Magnetic moments of Zr2Fe8Co13B6 (Fm-3m)

The starting structure is that of Hf2Co21B6 (Fm-3m), with the Co on one of its sites replaced by Fe, and Hf replaced by Zr.

Method
VASP relaxed the atoms and the lattice in PBE, with PBE PAW potentials (B, Fe_pv, Co, Zr_sv), a 520 eV cutoff, Gaussian smearing of 0.1 eV and 4×4×4 k-points along the computed cell's own vectors. The spins are collinear and spin–orbit coupling is left out, so no moment has an orbital part. An atom's moment is the part within a sphere round it, so the atoms' moments needn't add up to the cell's. In a test, such moments on V to Ni lay typically 0.2 to 0.4 μB from measured ordered moments.

Computing times, on virtual CPUs of a shared Intel Xeon server
Method | k-points | Work | Runs | Total CPU time
PBE (VASP) | 4×4×4 | 1 cell of 29 atoms, relaxed | 2 | 58 min
A total includes any relaxation, mostly from another method's geometry, and further runs for band edges, spin states, other properties or references, whose cells and meshes can differ.

The PBE formation energy is against the pure elements, each relaxed by the same method, and has no fitted corrections. In a test on known compounds, such values lay typically 0.05 eV per atom from measured enthalpies, and over 0.18 in one case of ten. It doesn't show whether the crystal is stable against other compounds.

Results
Property | Method and value
Net spin moment of the 29-atom cell | PBE gives 28.99 μB
Formation energy | PBE gives −0.237 eV/atom
Volume | PBE gives 10.38 Å³ per atom

In PBE the state given has antiparallel spins that don't cancel, and no gap or one of under 0.1 eV. Its spins started with sizes of 3 μB on Fe and 2.5 μB on Co. The crystal was relaxed from a start with parallel spins. No other order was tried, so the true one is left open. The relaxation kept the symmetry of the atoms and their starting spins. Any distortions of under 0.02 Å were then averaged out.

Structure
The crystal is cubic, Fm-3m (No. 225), with a = 10.639 Å. These and the sites are of the conventional cell, and the computed one has 29 atoms.

Element | Site | Position | Spin moment in PBE (μB)
B | 24e | 0, 0, 0.2683 | −0.10
Fe | 32f | 0.1125, 0.1125, 0.3875 | 1.68
Co | 4a | 0, 0, 0 | 1.71
Co | 48h | 0, 0.1692, 0.1692 | 1.33
Zr | 8c | 1/4, 1/4, 1/4 | −0.37